Pd2Pt5Au3Ag (Cm)

Pd2Pt5Au3Ag was modelled from Pd2Au8Ag (C2/m) by replacing 62.5% of the Au by Pt in an ordered pattern.

Structure relaxed by r2SCAN in the program VASP. Relaxed separately: PBEsol (GPAW) and the machine-learned potential PET-OMat-S.

Computing times, on virtual CPUs of a shared Intel Xeon server
Method | k-points | One run
r2SCAN (VASP) | 8×5×8 | not given
r2SCAN (GPAW) | 8×5×8 | 17 min on 8 CPUs
PBEsol (GPAW) | 8×5×8 | 8.1 min on 8 CPUs
HLE17 (VASP) | 8×5×8 | not given
PET-OMat-S | n/a | under 1 s on 1 CPU
One run is the wall time to compute the 11-atom cell from scratch, at fixed geometry with those k-points, plus any analysis of its bands, orbitals and charges, which differs between methods.

The density of states is a broadened average over interpolated bands, and can be 20% or more from the value at the Fermi level itself.

Property | r2SCAN | PBEsol | PET-OMat-S
Formation energy (eV/atom) | 0.013 | 0.034 | 0.010
Volume per atom (Å³) | 15.98 | 15.66 | 16.30
Bulk modulus (GPa) | n/a | n/a | 176
Density of states within 0.4 eV of E_F (states/eV per atom) | 1.03 | 1.12 | n/a

It has no band gap in r2SCAN, and the states at the Fermi level are mainly Pt d and Pd d. The force field EAM disagrees on the bulk modulus, giving 228 GPa.

At 0 K, PET-OMat-S finds no imaginary vibration in a supercell of 44 atoms. Its r2SCAN energy of mixing from Pd2Au8Ag and Pd2Pt8Ag in the C2/m structure is +50 meV/atom.

data_Pd2Pt5Au3Ag
_symmetry_space_group_name_H-M 'Cm'
_symmetry_Int_Tables_number 8
_cell_length_a 14.541
_cell_length_b 3.996
_cell_length_c 6.222
_cell_angle_alpha 90
_cell_angle_beta 103.44
_cell_angle_gamma 90
loop_
_atom_site_label
_atom_site_fract_x
_atom_site_fract_y
_atom_site_fract_z
Pd1 0.7268 0 0.6398
Pd2 0.2733 0 0.366
Ag1 0.9994 0 0.9998
Pt1 0.9063 0 0.5438
Au1 0.0929 0 0.4526
Au2 0.8191 0 0.0887
Pt2 0.185 0 0.9188
Pt3 0.6377 0 0.1808
Pt4 0.3608 0 0.8058
Au3 0.5455 0 0.7286
Pt5 0.4532 0 0.2754